Relaxed structures: LuTaO4

In LuTaO4, one Lu atom in 4 was replaced by Ca, Sr or Zr. All runs used one cell of 24 atoms, in which the atoms and the lattice relaxed.

Ca substituting for Lu in LuTaO4 (C2/c), 1 in 4, spin-polarized, relaxed in PBE (VASP):
24
Lattice="0.1604 -5.4663 3.8178 0.1604 5.4663 3.8178 -7.0241 0 -0.0202" pbc="T T T"
O -6.029 -0.275 0.746
Ta -0.851 1.13 0.954
O -2.706 -0.367 1.057
O -1.141 -2.369 2.491
O -4.571 3.174 2.497
O -0.748 0.354 2.731
Ca -6.026 -1.435 2.846
Ta -2.514 -1.138 2.856
Lu -2.514 4.047 2.856
O -4.279 0.354 2.981
O -3.887 -2.369 3.221
O -0.457 3.174 3.215
O -2.745 2.305 4.395
O -6.269 -3.165 4.529
O -2.321 -0.367 4.654
Lu -4.189 -4.038 4.76
Ta -4.176 1.13 4.758
Lu -0.678 1.429 4.769
O -6.023 -0.275 4.945
O -5.622 2.301 4.98
O -2.122 -3.161 5.135
O -3.978 0.35 6.545
Ta -5.865 -1.139 6.663
O -0.729 0.35 6.802

Sr substituting for Lu in LuTaO4 (C2/c), 1 in 4, spin-polarized, relaxed in PBE (VASP):
24
Lattice="0.1703 -5.5087 3.8415 0.1703 5.5087 3.8415 -7.1011 0 -0.035" pbc="T T T"
O -6.082 -0.254 0.67
Ta -0.877 1.143 0.96
O -2.758 -0.377 1.061
O -1.205 -2.403 2.468
O -4.593 3.221 2.486
O -0.792 0.359 2.735
Sr -6.086 -1.456 2.851
Ta -2.535 -1.132 2.868
Lu -2.535 4.095 2.868
O -4.279 0.359 3.001
O -0.477 3.221 3.25
O -3.865 -2.403 3.268
O -2.777 2.317 4.399
O -6.322 -3.229 4.625
O -2.313 -0.377 4.675
Lu -4.192 -4.072 4.776
Ta -4.193 1.143 4.776
Lu -0.708 1.436 4.801
O -5.679 2.28 4.918
O -6.089 -0.254 5.031
O -2.123 -3.191 5.179
O -3.957 0.383 6.564
Ta -5.915 -1.192 6.692
O -0.773 0.383 6.855
